RuAgCu2 (Pmm2)

The starting structure is that of Cu (P6_3/mmc), with 1/4 of the Cu replaced by Ag and 1/4 of the Cu replaced by Ru in one ordered arrangement.

Method
We optimised the atoms and lattice with plane-wave r2SCAN in our DFT code, keeping the symmetry. For comparison we relaxed it with the hybrid HSE06 (our DFT code).

Computing times, on virtual CPUs of a shared AMD EPYC server
Method | k-points | One run
r2SCAN (our DFT code) | 16×9×9 | 97 s on 1 CPU
mBEEF (VASP) | 16×9×9 | not given
r2SCAN+SOC (our DFT code) | 16×9×9 | 2.2 min on 2 CPUs
HSE06 (our DFT code) | 13×7×7 | 84 s on 4 CPUs
One run is the wall time to compute the 4-atom cell from scratch, at fixed geometry with those k-points, plus any analysis of its bands, orbitals and charges, which differs between methods.

The plasma energy is the unscreened one, from the bands' slopes on the Fermi surface, which was sampled on a fine grid of its own, and not on the k-mesh. It is not the plasmon's energy, which is shifted by transitions between bands. Among metals that have been measured, Drude fits to optical data mostly come within 10% of such values for simple and noble metals. They are up to about 40% lower for transition metals and their compounds, and lower still for strongly correlated ones. The mean over directions is a root mean square. The resistivity is only the part that phonons cause in a perfect, ordered crystal, by the Boltzmann equation with harmonic phonons and no thermal expansion. In tests, half of 74 compounds measured 1.1 to 2 times r2SCAN's value, or 1.2 to 2.1 times PBEsol's, in part from their defects. A quarter measured more, carbides often several times as much, and a few about a third less than was computed. The mean over directions is the inverse of the mean conductivity, and is near a polycrystal's value. HSE06 tends to make a metal's bands too wide and its moments too large, so a GGA is often nearer to measurement.

Structure
The crystal is orthorhombic (Pmm2). Its primitive cell in POSCAR format:
RuAgCu2
1.0
2.5531 0 0
0 4.5382 0
0 0 4.6997
Cu Ru Ag
2 1 1
Direct
0.5 0.5 0.1515
0 0 0.3547
0 0.5 0.6359
0.5 0 0.8578

Properties
Method | Formation energy (eV/atom) | Volume per atom (Å³) | Resistivity from phonons at 300 K (mean over directions), in μΩ cm | Drude plasma energy (mean over directions), in eV
r2SCAN | 0.367 | 13.61 | 14.5 | 5.24
HSE06 | 0.368 | 13.83 | n/a | n/a

It has no band gap in r2SCAN, and the states at the Fermi level are mainly Ru d. It has none in HSE06 either. Local-orbital PBEsol in the program CP2K has no result, as it failed a test of convergence.

Stability
At 0 K, r2SCAN finds no imaginary vibration in a supercell of 180 atoms. In r2SCAN it is unstable against its elements.